Relaxed structures: GaAl4P2Sb3

In GaAl4P2Sb3, one P atom in 6 (site 1 of 2) was replaced by Ge, As or Te. All runs used one cell of 30 atoms, in which the atoms and the lattice relaxed.

GaAl4P2Sb3 (Cm), relaxed in PBEsol (VASP):
{"group": "Cm", "cell": {"a": 7.192, "b": 4.154, "c": 17.169, "beta": 98.02}, "sites": [["Al", "2a", 0.1073, 0.5, 0.8215], ["Al", "2a", 0.2016, 0, 0.6056], ["Al", "2a", 0.3931, 0, 0.1786], ["Al", "2a", 0.4999, 0.5, 0.0001], ["Ga", "2a", 0.2975, 0.5, 0.3924], ["P", "2a", 0.3461, 0, 0.039], ["P", "2a", 0.4536, 0.5, 0.8604], ["Sb", "2a", 0.0548, 0.5, 0.665], ["Sb", "2a", 0.1499, 0, 0.4494], ["Sb", "2a", 0.2463, 0.5, 0.238]]}

Ge substituting for P (site 1 of 2) in GaAl4P2Sb3 (Cm), 1 in 6, relaxed in PBEsol (VASP):
30
Lattice="-0.0159 7.1941 0.0129 6.2064 3.5833 0.0257 -2.1215 -1.2249 -17.1294" pbc="T T T"
P -0.053 2.37 -14.722
P 2.025 5.998 -14.7
P 4.112 9.55 -14.688
Al 2.034 1.185 -14.081
Al -0.036 4.771 -14.081
Al 4.086 4.76 -14.082
Sb 2.035 1.187 -11.392
Sb -0.034 4.771 -11.392
Sb 4.088 4.761 -11.397
Al -0.054 -0.024 -10.386
Al 4.079 7.15 -10.361
Al 2.016 3.565 -10.339
Sb -0.042 -0.002 -7.726
Sb 2.048 3.583 -7.684
Sb 4.104 7.149 -7.7
Ga -0.036 2.38 -6.686
Ga 2 5.986 -6.699
Ga 4.089 9.535 -6.686
Sb -0.013 2.394 -4.072
Sb 2.038 5.991 -4.092
Sb 4.112 9.566 -4.079
Al -0.037 4.788 -2.986
Al 4.083 4.758 -3.017
Al 2.032 8.369 -2.973
P 2.088 1.206 -0.629
P 0.009 4.807 -0.629
Ge 4.163 4.804 -0.592
Al 2.05 3.584 -0.004
Al 0.027 7.184 0.011
Al 4.14 7.227 0.023

As substituting for P (site 1 of 2) in GaAl4P2Sb3 (Cm), 1 in 6, relaxed in PBEsol (VASP):
30
Lattice="-0.0009 7.2129 -0.0002 6.2452 3.6056 -0.0004 -2.0809 -1.2014 -17.0346" pbc="T T T"
Al -0.05 2.376 -17.013
Al -2.033 5.982 -17.013
Al 2.08 6.068 -17.014
P -0.006 2.401 -14.639
P 2.082 6.021 -14.639
P 4.172 9.613 -14.639
Al 2.083 1.205 -13.979
Al 0.002 4.808 -13.979
Al 4.163 4.808 -13.983
Sb 2.081 1.206 -11.318
Sb 0.002 4.806 -11.318
Sb 4.159 4.806 -11.324
Al -0.003 0.001 -10.321
Al 2.083 3.607 -10.31
Al 4.162 7.21 -10.321
Sb -0.005 0.004 -7.663
Sb 2.088 3.61 -7.655
Sb 4.164 7.206 -7.664
Ga 0.006 2.408 -6.697
Ga 2.074 6.017 -6.697
Ga 4.165 9.607 -6.697
Sb 0.015 2.413 -4.071
Sb 2.07 6.02 -4.071
Sb 4.165 9.602 -4.071
Al 4.164 4.809 -3.12
Al 2.083 1.203 -3.045
Al 0.001 4.809 -3.045
P 2.08 1.201 -0.665
P -0.002 4.807 -0.665
As 4.161 4.807 -0.668

Te substituting for P (site 1 of 2) in GaAl4P2Sb3 (Cm), 1 in 6, spin-polarized, relaxed in PBEsol (VASP):
30
Lattice="0.0092 7.2945 0.0028 6.331 3.6552 0.0056 -2.1218 -1.225 -16.9648" pbc="T T T"
Al -0.239 2.292 -16.861
Al -1.869 5.934 -16.86
Al 2.109 6.353 -16.858
P -0.023 2.416 -14.523
P 2.103 6.084 -14.521
P 4.226 9.719 -14.519
Al 2.099 1.222 -13.941
Al 0.004 4.851 -13.941
Al 4.204 4.857 -13.937
Sb 2.103 1.223 -11.266
Sb 0.006 4.855 -11.266
Sb 4.208 4.859 -11.269
Al -0.008 -0.002 -10.311
Al 2.11 3.648 -10.284
Al 4.221 7.293 -10.305
Sb -0.017 0.004 -7.641
Sb 2.12 3.654 -7.62
Sb 4.221 7.283 -7.636
Ga 0.012 2.437 -6.702
Ga 2.097 6.092 -6.7
Ga 4.229 9.709 -6.697
Sb 0.042 2.454 -4.057
Sb 2.071 6.105 -4.055
Sb 4.228 9.68 -4.052
Al 4.222 4.867 -3.284
Al 2.11 1.218 -3.027
Al 0.005 4.863 -3.027
P 2.111 1.219 -0.648
P 0.007 4.863 -0.648
Te 4.217 4.864 -0.622
